Relaxed structures: NbB2

In NbB2, one Nb atom in 18 was replaced by V or W. All runs used one cell of 54 atoms, in which the atoms and the lattice relaxed.

NbB2 (P-3m1), relaxed in r2SCAN (our DFT code):
{"group": "P-3m1", "cell": {"a": 3.101, "c": 3.325}, "sites": [["B", "2d", "1/3", "2/3", 0.5009], ["Nb", "1a", 0, 0, 0]]}

NbB2 (P-3m1), relaxed in PBEsol (our DFT code):
{"group": "P-3m1", "cell": {"a": 3.095, "c": 3.292}, "sites": [["B", "2d", "1/3", "2/3", 0.5009], ["Nb", "1a", 0, 0, 0]]}

NbB2 (P-3m1), relaxed in GAM (VASP):
{"group": "P-3m1", "cell": {"a": 3.097, "c": 3.176}, "sites": [["B", "2d", "1/3", "2/3", 0.5006], ["Nb", "1a", 0, 0, 0]]}

NbB2 (P-3m1), relaxed in r2SCAN+SOC (our DFT code):
{"group": "P-3m1", "cell": {"a": 3.101, "c": 3.326}, "sites": [["B", "2d", "1/3", "2/3", 0.501], ["Nb", "1a", 0, 0, 0]]}

NbB2 (P-3m1), relaxed in HSE06 (our DFT code):
{"group": "P-3m1", "cell": {"a": 3.095, "c": 3.295}, "sites": [["B", "2d", "1/3", "2/3", 0.5013], ["Nb", "1a", 0, 0, 0]]}

V substituting for Nb in NbB2 (P-3m1), 1 in 18, relaxed in r2SCAN (our DFT code):
{"group": "R-3m", "cell": {"a": 9.288, "c": 19.871}, "sites": [["B", "18h", 0.1098, 0.2197, 0.9181], ["B", "18h", 0.1099, 0.2199, 0.0823], ["B", "18h", 0.1102, 0.5551, 0.4168], ["B", "18h", 0.1104, 0.5552, 0.2502], ["B", "18h", 0.1109, 0.5555, 0.9168], ["B", "18h", 0.1111, 0.2222, 0.4168], ["Nb", "3b", 0, 0, 0.5], ["Nb", "6c", 0, 0, 0.1669], ["Nb", "6c", 0, 0, 0.3329], ["Nb", "18f", 0, 0.3324, 0], ["Nb", "18g", 0, 0.3339, 0.5], ["V", "3a", 0, 0, 0]]}

V substituting for Nb in NbB2 (P-3m1), 1 in 18, relaxed in PBEsol (our DFT code):
{"group": "R-3m", "cell": {"a": 9.268, "c": 19.671}, "sites": [["B", "18h", 0.1099, 0.2198, 0.9181], ["B", "18h", 0.11, 0.22, 0.0823], ["B", "18h", 0.1103, 0.5551, 0.4168], ["B", "18h", 0.1103, 0.5552, 0.2502], ["B", "18h", 0.111, 0.5555, 0.9167], ["B", "18h", 0.1111, 0.2222, 0.4168], ["Nb", "3b", 0, 0, 0.5], ["Nb", "6c", 0, 0, 0.1668], ["Nb", "6c", 0, 0, 0.333], ["Nb", "18f", 0, 0.3326, 0], ["Nb", "18g", 0, 0.3339, 0.5], ["V", "3a", 0, 0, 0]]}

V substituting for Nb in NbB2 (P-3m1), 1 in 18, relaxed in GAM (VASP):
{"group": "R-3m", "cell": {"a": 9.274, "c": 18.975}, "sites": [["B", "18h", 0.1101, 0.2201, 0.9184], ["B", "18h", 0.1101, 0.2202, 0.0819], ["B", "18h", 0.1102, 0.5551, 0.2501], ["B", "18h", 0.1104, 0.5552, 0.4167], ["B", "18h", 0.111, 0.222, 0.25], ["B", "18h", 0.1111, 0.2222, 0.4168], ["Nb", "3b", 0, 0, 0.5], ["Nb", "6c", 0, 0, 0.1663], ["Nb", "6c", 0, 0, 0.3332], ["Nb", "18f", 0, 0.3334, 0], ["Nb", "18g", 0, 0.334, 0.5], ["V", "3a", 0, 0, 0]]}

V substituting for Nb in NbB2 (P-3m1), 1 in 18, relaxed in r2SCAN+SOC (our DFT code):
{"group": "R-3m", "cell": {"a": 9.287, "c": 19.873}, "sites": [["B", "18h", 0.1098, 0.2197, 0.9181], ["B", "18h", 0.1099, 0.2199, 0.0823], ["B", "18h", 0.1102, 0.5551, 0.4168], ["B", "18h", 0.1104, 0.5552, 0.2502], ["B", "18h", 0.1109, 0.5555, 0.9168], ["B", "18h", 0.1111, 0.2222, 0.4168], ["Nb", "3b", 0, 0, 0.5], ["Nb", "6c", 0, 0, 0.1669], ["Nb", "6c", 0, 0, 0.3329], ["Nb", "18f", 0, 0.3324, 0], ["Nb", "18g", 0, 0.3339, 0.5], ["V", "3a", 0, 0, 0]]}

V substituting for Nb in NbB2 (P-3m1), 1 in 18, relaxed in HSE06 (our DFT code):
{"group": "R-3m", "cell": {"a": 9.268, "c": 19.684}, "sites": [["B", "18h", 0.1099, 0.2197, 0.9183], ["B", "18h", 0.11, 0.22, 0.0823], ["B", "18h", 0.1103, 0.5552, 0.4169], ["B", "18h", 0.1103, 0.5552, 0.2503], ["B", "18h", 0.111, 0.5555, 0.9168], ["B", "18h", 0.1111, 0.2222, 0.4168], ["Nb", "3b", 0, 0, 0.5], ["Nb", "6c", 0, 0, 0.1666], ["Nb", "6c", 0, 0, 0.333], ["Nb", "18f", 0, 0.3325, 0], ["Nb", "18g", 0, 0.3339, 0.5], ["V", "3a", 0, 0, 0]]}

W substituting for Nb in NbB2 (P-3m1), 1 in 18, relaxed in r2SCAN (our DFT code):
{"group": "R-3m", "cell": {"a": 9.292, "c": 19.937}, "sites": [["B", "18h", 0.1105, 0.2209, 0.9169], ["B", "18h", 0.1106, 0.2211, 0.0833], ["B", "18h", 0.1106, 0.5553, 0.4166], ["B", "18h", 0.1107, 0.5554, 0.917], ["B", "18h", 0.1108, 0.5554, 0.2502], ["B", "18h", 0.1111, 0.2222, 0.4165], ["Nb", "3b", 0, 0, 0.5], ["Nb", "6c", 0, 0, 0.1678], ["Nb", "6c", 0, 0, 0.3329], ["Nb", "18f", 0, 0.3321, 0], ["Nb", "18g", 0, 0.3339, 0.5], ["W", "3a", 0, 0, 0]]}

W substituting for Nb in NbB2 (P-3m1), 1 in 18, relaxed in PBEsol (our DFT code):
{"group": "R-3m", "cell": {"a": 9.272, "c": 19.738}, "sites": [["B", "18h", 0.1106, 0.2212, 0.9169], ["B", "18h", 0.1107, 0.5553, 0.4166], ["B", "18h", 0.1107, 0.2213, 0.0833], ["B", "18h", 0.1108, 0.5554, 0.2502], ["B", "18h", 0.1109, 0.5554, 0.9169], ["B", "18h", 0.1111, 0.2222, 0.4166], ["Nb", "3b", 0, 0, 0.5], ["Nb", "6c", 0, 0, 0.1674], ["Nb", "6c", 0, 0, 0.333], ["Nb", "18f", 0, 0.3324, 0], ["Nb", "18g", 0, 0.3338, 0.5], ["W", "3a", 0, 0, 0]]}

W substituting for Nb in NbB2 (P-3m1), 1 in 18, relaxed in GAM (VASP):
{"group": "R-3m", "cell": {"a": 9.285, "c": 19.027}, "sites": [["B", "18h", 0.1108, 0.2217, 0.917], ["B", "18h", 0.1109, 0.5554, 0.2501], ["B", "18h", 0.1109, 0.2218, 0.0832], ["B", "18h", 0.1109, 0.5555, 0.4167], ["B", "18h", 0.1111, 0.2222, 0.4167], ["B", "18h", 0.1111, 0.2222, 0.2501], ["Nb", "3b", 0, 0, 0.5], ["Nb", "6c", 0, 0, 0.1667], ["Nb", "6c", 0, 0, 0.3333], ["Nb", "18f", 0, 0.333, 0], ["Nb", "18g", 0, 0.3336, 0.5], ["W", "3a", 0, 0, 0]]}

W substituting for Nb in NbB2 (P-3m1), 1 in 18, relaxed in r2SCAN+SOC (our DFT code):
{"group": "R-3m", "cell": {"a": 9.29, "c": 19.943}, "sites": [["B", "18h", 0.1105, 0.2209, 0.9169], ["B", "18h", 0.1106, 0.5553, 0.4166], ["B", "18h", 0.1106, 0.2211, 0.0833], ["B", "18h", 0.1107, 0.5554, 0.917], ["B", "18h", 0.1108, 0.5554, 0.2502], ["B", "18h", 0.1111, 0.2222, 0.4165], ["Nb", "3b", 0, 0, 0.5], ["Nb", "6c", 0, 0, 0.1678], ["Nb", "6c", 0, 0, 0.3329], ["Nb", "18f", 0, 0.3321, 0], ["Nb", "18g", 0, 0.3338, 0.5], ["W", "3a", 0, 0, 0]]}

W substituting for Nb in NbB2 (P-3m1), 1 in 18, relaxed in HSE06 (our DFT code):
{"group": "R-3m", "cell": {"a": 9.271, "c": 19.763}, "sites": [["B", "18h", 0.1105, 0.2211, 0.9168], ["B", "18h", 0.1106, 0.5553, 0.4167], ["B", "18h", 0.1106, 0.2213, 0.0835], ["B", "18h", 0.1108, 0.5554, 0.917], ["B", "18h", 0.1108, 0.5554, 0.2502], ["B", "18h", 0.1111, 0.2222, 0.4166], ["Nb", "3b", 0, 0, 0.5], ["Nb", "6c", 0, 0, 0.1677], ["Nb", "6c", 0, 0, 0.3328], ["Nb", "18f", 0, 0.3321, 0], ["Nb", "18g", 0, 0.3338, 0.5], ["W", "3a", 0, 0, 0]]}
